Relaxed structures: Hf4CrC2N3

In Hf4CrC2N3, every Cr atom was replaced by V, Mo or W. Each began in the structure of Hf4CrC2N3, and the atoms and the lattice relaxed within its symmetry.

Hf4CrC2N3 (I4mm), spin-polarized, not the ground state, relaxed in r2SCAN (VASP):
{"group": "I4mm", "cell": {"a": 3.181, "c": 22.632}, "sites": [["C", "2a", 0, 0, 0.5008], ["C", "2a", 0, 0, 0.9016], ["Cr", "2a", 0, 0, 0.9975], ["Hf", "2a", 0, 0, 0.1996], ["Hf", "2a", 0, 0, 0.4054], ["Hf", "2a", 0, 0, 0.5938], ["Hf", "2a", 0, 0, 0.8029], ["N", "2a", 0, 0, 0.0991], ["N", "2a", 0, 0, 0.2988], ["N", "2a", 0, 0, 0.7005]]}

Hf4VC2N3 (I4mm), relaxed in OFR2 (VASP):
{"group": "I4mm", "cell": {"a": 3.16, "c": 22.471}, "sites": [["C", "2a", 0, 0, 0.5003], ["C", "2a", 0, 0, 0.9027], ["Hf", "2a", 0, 0, 0.1991], ["Hf", "2a", 0, 0, 0.404], ["Hf", "2a", 0, 0, 0.5956], ["Hf", "2a", 0, 0, 0.8027], ["N", "2a", 0, 0, 0.099], ["N", "2a", 0, 0, 0.299], ["N", "2a", 0, 0, 0.6998], ["V", "2a", 0, 0, 0.9977]]}

Hf4VC2N3 (I4mm), relaxed in r2SCAN (VASP):
{"group": "I4mm", "cell": {"a": 3.168, "c": 22.582}, "sites": [["C", "2a", 0, 0, 0.5003], ["C", "2a", 0, 0, 0.9022], ["Hf", "2a", 0, 0, 0.1992], ["Hf", "2a", 0, 0, 0.4045], ["Hf", "2a", 0, 0, 0.5947], ["Hf", "2a", 0, 0, 0.8035], ["N", "2a", 0, 0, 0.0998], ["N", "2a", 0, 0, 0.2986], ["N", "2a", 0, 0, 0.7001], ["V", "2a", 0, 0, 0.997]]}

Hf4MoC2N3 (I4mm), relaxed in OFR2 (VASP):
{"group": "I4mm", "cell": {"a": 3.175, "c": 22.619}, "sites": [["C", "2a", 0, 0, 0.5003], ["C", "2a", 0, 0, 0.9002], ["Hf", "2a", 0, 0, 0.1999], ["Hf", "2a", 0, 0, 0.4028], ["Hf", "2a", 0, 0, 0.597], ["Hf", "2a", 0, 0, 0.8021], ["Mo", "2a", 0, 0, 0.9975], ["N", "2a", 0, 0, 0.1013], ["N", "2a", 0, 0, 0.2992], ["N", "2a", 0, 0, 0.6998]]}

Hf4MoC2N3 (I4mm), relaxed in r2SCAN (VASP):
{"group": "I4mm", "cell": {"a": 3.182, "c": 22.716}, "sites": [["C", "2a", 0, 0, 0.5004], ["C", "2a", 0, 0, 0.8998], ["Hf", "2a", 0, 0, 0.2001], ["Hf", "2a", 0, 0, 0.4031], ["Hf", "2a", 0, 0, 0.5965], ["Hf", "2a", 0, 0, 0.8025], ["Mo", "2a", 0, 0, 0.9968], ["N", "2a", 0, 0, 0.1018], ["N", "2a", 0, 0, 0.2991], ["N", "2a", 0, 0, 0.7]]}

Hf4WC2N3 (I4mm), relaxed in OFR2 (VASP):
{"group": "I4mm", "cell": {"a": 3.175, "c": 22.58}, "sites": [["C", "2a", 0, 0, 0.5005], ["C", "2a", 0, 0, 0.9007], ["Hf", "2a", 0, 0, 0.1998], ["Hf", "2a", 0, 0, 0.4024], ["Hf", "2a", 0, 0, 0.5978], ["Hf", "2a", 0, 0, 0.8021], ["N", "2a", 0, 0, 0.1005], ["N", "2a", 0, 0, 0.2992], ["N", "2a", 0, 0, 0.7], ["W", "2a", 0, 0, 0.997]]}

Hf4WC2N3 (I4mm), relaxed in r2SCAN (VASP):
{"group": "I4mm", "cell": {"a": 3.18, "c": 22.669}, "sites": [["C", "2a", 0, 0, 0.5005], ["C", "2a", 0, 0, 0.9004], ["Hf", "2a", 0, 0, 0.2], ["Hf", "2a", 0, 0, 0.4027], ["Hf", "2a", 0, 0, 0.5974], ["Hf", "2a", 0, 0, 0.8025], ["N", "2a", 0, 0, 0.1009], ["N", "2a", 0, 0, 0.2992], ["N", "2a", 0, 0, 0.7001], ["W", "2a", 0, 0, 0.9962]]}
